Relaxed structures: TiAl

One point defect at a time was put into TiAl: Al vacancy; Ti-on-Al antisite; Ti vacancy. The perfect cell has 32 atoms. Its lattice was held, and the atoms relaxed.

A neutral Al vacancy in TiAl (P4/mmm), 32-atom cell, relaxed in PBE (GPAW):
{"group": "I4/mmm", "cell": {"a": 11.304, "c": 8.129}, "sites": [["Al", "2b", 0, 0, 0.5], ["Al", "4c", 0, 0.5, 0], ["Al", "8h", 0.2499, 0.2499, 0.5], ["Al", "8i", 0, 0.2501, 0], ["Al", "8j", 0, 0.25, 0.5], ["Ti", "16k", 0.1251, 0.3749, 0.25], ["Ti", "16m", 0.1253, 0.1253, 0.2502]]}

A neutral Ti-on-Al antisite in TiAl (P4/mmm), 32-atom cell, relaxed in PBE (GPAW):
{"group": "I4/mmm", "cell": {"a": 11.304, "c": 8.129}, "sites": [["Al", "2b", 0, 0, 0.5], ["Al", "4c", 0, 0.5, 0], ["Al", "8h", 0.2494, 0.2494, 0.5], ["Al", "8i", 0, 0.2504, 0], ["Al", "8j", 0, 0.2503, 0.5], ["Ti", "2a", 0, 0, 0], ["Ti", "16k", 0.1246, 0.3754, 0.25], ["Ti", "16m", 0.1248, 0.1248, 0.2461]]}

A neutral Ti vacancy in TiAl (P4/mmm), 32-atom cell, relaxed in PBE (GPAW):
{"group": "I4/mmm", "cell": {"a": 11.304, "c": 8.129}, "sites": [["Al", "16k", 0.1249, 0.3751, 0.25], ["Al", "16m", 0.1247, 0.1247, 0.2491], ["Ti", "2b", 0, 0, 0.5], ["Ti", "4c", 0, 0.5, 0], ["Ti", "8h", 0.2483, 0.2483, 0], ["Ti", "8i", 0, 0.2458, 0], ["Ti", "8j", 0, 0.2467, 0.5]]}
